Relaxed structures: Ga2AlN3

Hydrostatic pressure was applied to Ga2AlN3. The atoms and the lattice relaxed at each pressure.

Ga2AlN3 (P3m1), relaxed in r2SCAN (VASP):
{"group": "P3m1", "cell": {"a": 3.154, "c": 7.727}, "sites": [["Al", "1b", "1/3", "2/3", 0.3331], ["Ga", "1a", 0, 0, 0.0027], ["Ga", "1c", "2/3", "1/3", 0.6642], ["N", "1a", 0, 0, 0.2569], ["N", "1b", "1/3", "2/3", 0.5768], ["N", "1c", "2/3", "1/3", 0.9163]]}

Ga2AlN3 (P3m1), relaxed in MS-PBEl (VASP):
{"group": "P3m1", "cell": {"a": 3.162, "c": 7.74}, "sites": [["Al", "1b", "1/3", "2/3", 0.3328], ["Ga", "1a", 0, 0, 0.0031], ["Ga", "1c", "2/3", "1/3", 0.6636], ["N", "1a", 0, 0, 0.2568], ["N", "1b", "1/3", "2/3", 0.5773], ["N", "1c", "2/3", "1/3", 0.9164]]}

Ga2AlN3 (P3m1), at 5 GPa, relaxed in r2SCAN (VASP):
{"group": "P3m1", "cell": {"a": 3.129, "c": 7.666}, "sites": [["Al", "1b", "1/3", "2/3", 0.333], ["Ga", "1a", 0, 0, 0.0028], ["Ga", "1c", "2/3", "1/3", 0.6642], ["N", "1a", 0, 0, 0.2569], ["N", "1b", "1/3", "2/3", 0.5768], ["N", "1c", "2/3", "1/3", 0.9163]]}

Ga2AlN3 (P3m1), at 5 GPa, relaxed in PBEsol (VASP):
{"group": "P3m1", "cell": {"a": 3.126, "c": 7.655}, "sites": [["Al", "1b", "1/3", "2/3", 0.3329], ["Ga", "1a", 0, 0, 0.0025], ["Ga", "1c", "2/3", "1/3", 0.6644], ["N", "1a", 0, 0, 0.2562], ["N", "1b", "1/3", "2/3", 0.5777], ["N", "1c", "2/3", "1/3", 0.9163]]}

Ga2AlN3 (P3m1), at 5 GPa, relaxed in MS-PBEl (VASP):
{"group": "P3m1", "cell": {"a": 3.135, "c": 7.674}, "sites": [["Al", "1b", "1/3", "2/3", 0.3329], ["Ga", "1a", 0, 0, 0.0029], ["Ga", "1c", "2/3", "1/3", 0.6637], ["N", "1a", 0, 0, 0.2568], ["N", "1b", "1/3", "2/3", 0.5774], ["N", "1c", "2/3", "1/3", 0.9162]]}

Ga2AlN3 (P3m1), at 10 GPa, relaxed in r2SCAN (VASP):
{"group": "P3m1", "cell": {"a": 3.106, "c": 7.612}, "sites": [["Al", "1b", "1/3", "2/3", 0.3329], ["Ga", "1a", 0, 0, 0.0029], ["Ga", "1c", "2/3", "1/3", 0.6643], ["N", "1a", 0, 0, 0.2569], ["N", "1b", "1/3", "2/3", 0.5767], ["N", "1c", "2/3", "1/3", 0.9163]]}

Ga2AlN3 (P3m1), at 10 GPa, relaxed in PBEsol (VASP):
{"group": "P3m1", "cell": {"a": 3.103, "c": 7.599}, "sites": [["Al", "1b", "1/3", "2/3", 0.3328], ["Ga", "1a", 0, 0, 0.0026], ["Ga", "1c", "2/3", "1/3", 0.6644], ["N", "1a", 0, 0, 0.2562], ["N", "1b", "1/3", "2/3", 0.5776], ["N", "1c", "2/3", "1/3", 0.9163]]}

Ga2AlN3 (P3m1), at 20 GPa, relaxed in r2SCAN (VASP):
{"group": "P3m1", "cell": {"a": 3.067, "c": 7.516}, "sites": [["Al", "1b", "1/3", "2/3", 0.3328], ["Ga", "1a", 0, 0, 0.0031], ["Ga", "1c", "2/3", "1/3", 0.6642], ["N", "1a", 0, 0, 0.2571], ["N", "1b", "1/3", "2/3", 0.5766], ["N", "1c", "2/3", "1/3", 0.9162]]}

Ga2AlN3 (P3m1), at 20 GPa, relaxed in PBEsol (VASP):
{"group": "P3m1", "cell": {"a": 3.063, "c": 7.499}, "sites": [["Al", "1b", "1/3", "2/3", 0.3327], ["Ga", "1a", 0, 0, 0.0028], ["Ga", "1c", "2/3", "1/3", 0.6644], ["N", "1a", 0, 0, 0.2564], ["N", "1b", "1/3", "2/3", 0.5775], ["N", "1c", "2/3", "1/3", 0.9163]]}

Ga2AlN3 (P3m1), at 20 GPa, relaxed in MS-PBEl (VASP):
{"group": "P3m1", "cell": {"a": 3.072, "c": 7.535}, "sites": [["Al", "1b", "1/3", "2/3", 0.3327], ["Ga", "1a", 0, 0, 0.0019], ["Ga", "1c", "2/3", "1/3", 0.6656], ["N", "1a", 0, 0, 0.2559], ["N", "1b", "1/3", "2/3", 0.5776], ["N", "1c", "2/3", "1/3", 0.9163]]}
